Relaxed structures: LuCoC2

Shear strain was applied to LuCoC2 between [001] and [010]. The strain is the decrease of the right angle between them, in hundredths of a radian. Indices refer to the conventional cell of the ordered crystal (Amm2). Only the atoms relaxed in the strained cells.

LuCoC2 (Amm2), relaxed in SCAN+rVV10 (VASP):
{"group": "Amm2", "cell": {"a": 3.395, "b": 4.419, "c": 5.916}, "sites": [["C", "4e", 0.5, 0.1551, 0.307], ["Co", "2b", 0.5, 0, 0.6162], ["Lu", "2a", 0, 0, 0.9989]]}

LuCoC2 (Amm2), relaxed in r2SCAN+SOC (our DFT code):
{"group": "Amm2", "cell": {"a": 3.429, "b": 4.441, "c": 5.911}, "sites": [["C", "4e", 0.5, 0.1549, 0.3067], ["Co", "2b", 0.5, 0, 0.6163], ["Lu", "2a", 0, 0, 0.9994]]}

LuCoC2 (Amm2), relaxed in HSE06 (our DFT code):
{"group": "Amm2", "cell": {"a": 3.417, "b": 4.417, "c": 5.975}, "sites": [["C", "4e", 0.5, 0.1545, 0.3097], ["Co", "2b", 0.5, 0, 0.6129], ["Lu", "2a", 0, 0, 0.9969]]}

LuCoC2 (Amm2), relaxed in HSE12 (our DFT code):
{"group": "Amm2", "cell": {"a": 3.41, "b": 4.397, "c": 6.005}, "sites": [["C", "4e", 0.5, 0.1549, 0.3107], ["Co", "2b", 0.5, 0, 0.6108], ["Lu", "2a", 0, 0, 0.9968]]}

LuCoC2 (Amm2), +0.75% shear strain between [001] and [010], relaxed in r2SCAN (our DFT code):
{"group": "Pm", "cell": {"a": 3.683, "b": 3.436, "c": 3.71, "beta": 106.14}, "sites": [["C", "1b", 0.152, 0.5, 0.5386], ["C", "1b", 0.462, 0.5, 0.8484], ["Co", "1b", 0.6158, 0.5, 0.3836], ["Lu", "1a", 0.9993, 0, 0.0003]]}

LuCoC2 (Amm2), +0.75% shear strain between [001] and [010], relaxed in PBEsol (our DFT code):
{"group": "Pm", "cell": {"a": 3.664, "b": 3.394, "c": 3.69, "beta": 105.64}, "sites": [["C", "1b", 0.1506, 0.5, 0.539], ["C", "1b", 0.4616, 0.5, 0.8498], ["Co", "1b", 0.6165, 0.5, 0.3829], ["Lu", "1a", 0.0004, 0, 0.9992]]}

LuCoC2 (Amm2), +0.75% shear strain between [001] and [010], relaxed in SCAN+rVV10 (VASP):
{"group": "Pm", "cell": {"a": 3.678, "b": 3.396, "c": 3.705, "beta": 106.47}, "sites": [["C", "1b", 0.152, 0.5, 0.5383], ["C", "1b", 0.4623, 0.5, 0.8484], ["Co", "1b", 0.6158, 0.5, 0.3836], ["Lu", "1a", 0.9989, 0, 0.0006]]}

LuCoC2 (Amm2), +0.75% shear strain between [001] and [010], relaxed in r2SCAN+SOC (our DFT code):
{"group": "Pm", "cell": {"a": 3.684, "b": 3.429, "c": 3.71, "beta": 106.16}, "sites": [["C", "1b", 0.152, 0.5, 0.5387], ["C", "1b", 0.4619, 0.5, 0.8483], ["Co", "1b", 0.616, 0.5, 0.3835], ["Lu", "1a", 0.9992, 0, 0.0004]]}

LuCoC2 (Amm2), +0.75% shear strain between [001] and [010], relaxed in HSE06 (our DFT code):
{"group": "Pm", "cell": {"a": 3.702, "b": 3.418, "c": 3.728, "beta": 107.06}, "sites": [["C", "1b", 0.1552, 0.5, 0.536], ["C", "1b", 0.4644, 0.5, 0.8449], ["Co", "1b", 0.6128, 0.5, 0.387], ["Lu", "1a", 0.9968, 0, 0.003]]}

LuCoC2 (Amm2), +0.75% shear strain between [001] and [010], relaxed in HSE12 (our DFT code):
{"group": "Pm", "cell": {"a": 3.708, "b": 3.41, "c": 3.735, "beta": 107.58}, "sites": [["C", "1b", 0.1556, 0.5, 0.5345], ["C", "1b", 0.4659, 0.5, 0.844], ["Co", "1b", 0.6106, 0.5, 0.389], ["Lu", "1a", 0.997, 0, 0.0035]]}

LuCoC2 (Amm2), +1.5% shear strain between [001] and [010], relaxed in r2SCAN (our DFT code):
{"group": "Pm", "cell": {"a": 3.67, "b": 3.436, "c": 3.723, "beta": 106.15}, "sites": [["C", "1b", 0.1521, 0.5, 0.5389], ["C", "1b", 0.4622, 0.5, 0.8486], ["Co", "1b", 0.6156, 0.5, 0.3834], ["Lu", "1a", 0.9991, 0, 0.0001]]}

LuCoC2 (Amm2), +1.5% shear strain between [001] and [010], relaxed in PBEsol (our DFT code):
{"group": "Pm", "cell": {"a": 3.651, "b": 3.394, "c": 3.704, "beta": 105.64}, "sites": [["C", "1b", 0.1508, 0.5, 0.5394], ["C", "1b", 0.4619, 0.5, 0.85], ["Co", "1b", 0.6161, 0.5, 0.3826], ["Lu", "1a", 0.0002, 0, 0.999]]}

LuCoC2 (Amm2), +1.5% shear strain between [001] and [010], relaxed in SCAN+rVV10 (VASP):
{"group": "Pm", "cell": {"a": 3.665, "b": 3.396, "c": 3.718, "beta": 106.47}, "sites": [["C", "1b", 0.1518, 0.5, 0.5382], ["C", "1b", 0.4625, 0.5, 0.848], ["Co", "1b", 0.6151, 0.5, 0.3826], ["Lu", "1a", 0.9996, 0, 0.0021]]}

LuCoC2 (Amm2), +1.5% shear strain between [001] and [010], relaxed in r2SCAN+SOC (our DFT code):
{"group": "Pm", "cell": {"a": 3.67, "b": 3.429, "c": 3.723, "beta": 106.16}, "sites": [["C", "1b", 0.1522, 0.5, 0.539], ["C", "1b", 0.4621, 0.5, 0.8485], ["Co", "1b", 0.6157, 0.5, 0.3832], ["Lu", "1a", 0.999, 0, 0.0002]]}

LuCoC2 (Amm2), +1.5% shear strain between [001] and [010], relaxed in HSE06 (our DFT code):
{"group": "Pm", "cell": {"a": 3.689, "b": 3.418, "c": 3.742, "beta": 107.06}, "sites": [["C", "1b", 0.1551, 0.5, 0.5363], ["C", "1b", 0.4646, 0.5, 0.8449], ["Co", "1b", 0.6127, 0.5, 0.3868], ["Lu", "1a", 0.9967, 0, 0.0028]]}

LuCoC2 (Amm2), +1.5% shear strain between [001] and [010], relaxed in HSE12 (our DFT code):
{"group": "Pm", "cell": {"a": 3.695, "b": 3.41, "c": 3.748, "beta": 107.58}, "sites": [["C", "1b", 0.1554, 0.5, 0.5347], ["C", "1b", 0.4661, 0.5, 0.8438], ["Co", "1b", 0.6104, 0.5, 0.3888], ["Lu", "1a", 0.9972, 0, 0.0036]]}

LuCoC2 (Amm2), +2.25% shear strain between [001] and [010], relaxed in r2SCAN (our DFT code):
{"group": "Pm", "cell": {"a": 3.656, "b": 3.436, "c": 3.736, "beta": 106.15}, "sites": [["C", "1b", 0.1523, 0.5, 0.5392], ["C", "1b", 0.4625, 0.5, 0.8487], ["Co", "1b", 0.6153, 0.5, 0.3831], ["Lu", "1a", 0.999, 0, 0.9998]]}

LuCoC2 (Amm2), +2.25% shear strain between [001] and [010], relaxed in PBEsol (our DFT code):
{"group": "Pm", "cell": {"a": 3.637, "b": 3.394, "c": 3.717, "beta": 105.64}, "sites": [["C", "1b", 0.151, 0.5, 0.5397], ["C", "1b", 0.4622, 0.5, 0.8502], ["Co", "1b", 0.6158, 0.5, 0.3823], ["Lu", "1a", 0.0001, 0, 0.9987]]}

LuCoC2 (Amm2), +2.25% shear strain between [001] and [010], relaxed in SCAN+rVV10 (VASP):
{"group": "Pm", "cell": {"a": 3.652, "b": 3.396, "c": 3.732, "beta": 106.48}, "sites": [["C", "1b", 0.1522, 0.5, 0.5385], ["C", "1b", 0.463, 0.5, 0.848], ["Co", "1b", 0.615, 0.5, 0.3822], ["Lu", "1a", 0.9989, 0, 0.0023]]}

LuCoC2 (Amm2), +2.25% shear strain between [001] and [010], relaxed in r2SCAN+SOC (our DFT code):
{"group": "Pm", "cell": {"a": 3.657, "b": 3.429, "c": 3.737, "beta": 106.17}, "sites": [["C", "1b", 0.1523, 0.5, 0.5393], ["C", "1b", 0.4624, 0.5, 0.8487], ["Co", "1b", 0.6155, 0.5, 0.383], ["Lu", "1a", 0.9989, 0, 0.9999]]}

LuCoC2 (Amm2), +2.25% shear strain between [001] and [010], relaxed in HSE06 (our DFT code):
{"group": "Pm", "cell": {"a": 3.675, "b": 3.418, "c": 3.755, "beta": 107.06}, "sites": [["C", "1b", 0.1551, 0.5, 0.5367], ["C", "1b", 0.4647, 0.5, 0.845], ["Co", "1b", 0.6126, 0.5, 0.3866], ["Lu", "1a", 0.9966, 0, 0.0026]]}

LuCoC2 (Amm2), +2.25% shear strain between [001] and [010], relaxed in HSE12 (our DFT code):
{"group": "Pm", "cell": {"a": 3.682, "b": 3.41, "c": 3.762, "beta": 107.58}, "sites": [["C", "1b", 0.1553, 0.5, 0.5349], ["C", "1b", 0.4663, 0.5, 0.8436], ["Co", "1b", 0.6101, 0.5, 0.3887], ["Lu", "1a", 0.9974, 0, 0.0038]]}
